Relaxed structures: AgCl

In AgCl, every Ag atom was replaced by Li, Na or Cs. Each began in the structure of AgCl, and the atoms and the lattice relaxed within its symmetry.

LiCl (Fm-3m), relaxed in LDA (VASP):
{"group": "Fm-3m", "cell": {"a": 4.974}, "sites": [["Cl", "4b", 0, 0, 0.5], ["Li", "4a", 0, 0, 0]]}

NaCl (Fm-3m), relaxed in PBE (CP2K):
{"group": "Fm-3m", "cell": {"a": 5.723}, "sites": [["Cl", "4b", 0, 0, 0.5], ["Na", "4a", 0, 0, 0]]}

CsCl (Fm-3m), relaxed in LDA (VASP):
{"group": "Fm-3m", "cell": {"a": 6.744}, "sites": [["Cl", "4b", 0, 0, 0.5], ["Cs", "4a", 0, 0, 0]]}

CsCl (Fm-3m), relaxed in PBE (CP2K):
{"group": "Fm-3m", "cell": {"a": 7.122}, "sites": [["Cl", "4b", 0, 0, 0.5], ["Cs", "4a", 0, 0, 0]]}

NaCl (Fm-3m), held on the lattice of AgCl, relaxed in PBEsol (Quantum ESPRESSO):
{"group": "Fm-3m", "cell": {"a": 5.449}, "sites": [["Cl", "4b", 0, 0, 0.5], ["Na", "4a", 0, 0, 0]]}

NaCl (Fm-3m), held on the lattice of AgCl, relaxed in LDA (VASP):
{"group": "Fm-3m", "cell": {"a": 5.358}, "sites": [["Cl", "4b", 0, 0, 0.5], ["Na", "4a", 0, 0, 0]]}

NaCl (Fm-3m), held on the lattice of AgCl, relaxed in PBE (CP2K):
{"group": "Fm-3m", "cell": {"a": 5.612}, "sites": [["Cl", "4b", 0, 0, 0.5], ["Na", "4a", 0, 0, 0]]}
